Relaxed structures: Y2SiSe

In Y2SiSe, every Se atom was replaced by S or Te. Each began in the structure of Y2SiSe, and the atoms and the lattice relaxed within its symmetry.

Y2SiSe (I41/amd), relaxed in LDA (GPAW):
{"group": "I4_1/amd", "origin": 2, "cell": {"a": 5.669, "c": 11.393}, "sites": [["Se", "4a", 0, 0.25, 0.875], ["Si", "4b", 0, 0.25, 0.375], ["Y", "8e", 0, 0.25, 0.1272]]}

Y2SiS (I41/amd), relaxed in LDA (GPAW):
{"group": "I4_1/amd", "origin": 2, "cell": {"a": 5.566, "c": 11.138}, "sites": [["S", "4a", 0, 0.25, 0.875], ["Si", "4b", 0, 0.25, 0.375], ["Y", "8e", 0, 0.25, 0.1219]]}

Y2SiTe (I41/amd), relaxed in PBEsol (our DFT code):
{"group": "I4_1/amd", "origin": 2, "cell": {"a": 5.935, "c": 11.91}, "sites": [["Si", "4b", 0, 0.25, 0.375], ["Te", "4a", 0, 0.25, 0.875], ["Y", "8e", 0, 0.25, 0.1364]]}

Y2SiTe (I41/amd), relaxed in LDA (GPAW):
{"group": "I4_1/amd", "origin": 2, "cell": {"a": 5.874, "c": 11.779}, "sites": [["Si", "4b", 0, 0.25, 0.375], ["Te", "4a", 0, 0.25, 0.875], ["Y", "8e", 0, 0.25, 0.1356]]}

Y2SiTe (I41/amd), held on the lattice of Y2SiSe, relaxed in r2SCAN (our DFT code):
{"group": "I4_1/amd", "origin": 2, "cell": {"a": 5.81, "c": 11.712}, "sites": [["Si", "4b", 0, 0.25, 0.375], ["Te", "4a", 0, 0.25, 0.875], ["Y", "8e", 0, 0.25, 0.1362]]}

Y2SiTe (I41/amd), held on the lattice of Y2SiSe, relaxed in PBEsol (our DFT code):
{"group": "I4_1/amd", "origin": 2, "cell": {"a": 5.726, "c": 11.513}, "sites": [["Si", "4b", 0, 0.25, 0.375], ["Te", "4a", 0, 0.25, 0.875], ["Y", "8e", 0, 0.25, 0.1342]]}

Y2SiTe (I41/amd), held on the lattice of Y2SiSe, relaxed in LDA (GPAW):
{"group": "I4_1/amd", "origin": 2, "cell": {"a": 5.669, "c": 11.391}, "sites": [["Si", "4b", 0, 0.25, 0.375], ["Te", "4a", 0, 0.25, 0.875], ["Y", "8e", 0, 0.25, 0.1336]]}
